Relaxed structures: ZnIn2SnO6

Hydrostatic pressure was applied to ZnIn2SnO6. The atoms and the lattice relaxed at each pressure.

ZnIn2SnO6 (P-6m2), unstable to distortion according to a learned potential, relaxed in PBE (GPAW):
{"group": "P-6m2", "cell": {"a": 3.548, "c": 12.069}, "sites": [["In", "2g", 0, 0, 0.2727], ["O", "1a", 0, 0, 0], ["O", "1b", 0, 0, 0.5], ["O", "2h", "1/3", "2/3", 0.1649], ["O", "2i", "2/3", "1/3", 0.3249], ["Sn", "1c", "1/3", "2/3", 0], ["Zn", "1f", "2/3", "1/3", 0.5]]}

ZnIn2SnO6 (P-6m2), at 1.5 GPa, relaxed in PBE (GPAW):
{"group": "P-6m2", "cell": {"a": 3.539, "c": 11.998}, "sites": [["In", "2g", 0, 0, 0.2732], ["O", "1a", 0, 0, 0], ["O", "1b", 0, 0, 0.5], ["O", "2h", "1/3", "2/3", 0.1655], ["O", "2i", "2/3", "1/3", 0.3251], ["Sn", "1c", "1/3", "2/3", 0], ["Zn", "1f", "2/3", "1/3", 0.5]]}

ZnIn2SnO6 (P-6m2), at 3 GPa, relaxed in PBE (GPAW):
{"group": "P-6m2", "cell": {"a": 3.531, "c": 11.932}, "sites": [["In", "2g", 0, 0, 0.2736], ["O", "1a", 0, 0, 0], ["O", "1b", 0, 0, 0.5], ["O", "2h", "1/3", "2/3", 0.1661], ["O", "2i", "2/3", "1/3", 0.3253], ["Sn", "1c", "1/3", "2/3", 0], ["Zn", "1f", "2/3", "1/3", 0.5]]}

ZnIn2SnO6 (P-6m2), at 4.5 GPa, relaxed in PBE (GPAW):
{"group": "P-6m2", "cell": {"a": 3.523, "c": 11.872}, "sites": [["In", "2g", 0, 0, 0.274], ["O", "1a", 0, 0, 0], ["O", "1b", 0, 0, 0.5], ["O", "2h", "1/3", "2/3", 0.1665], ["O", "2i", "2/3", "1/3", 0.3255], ["Sn", "1c", "1/3", "2/3", 0], ["Zn", "1f", "2/3", "1/3", 0.5]]}
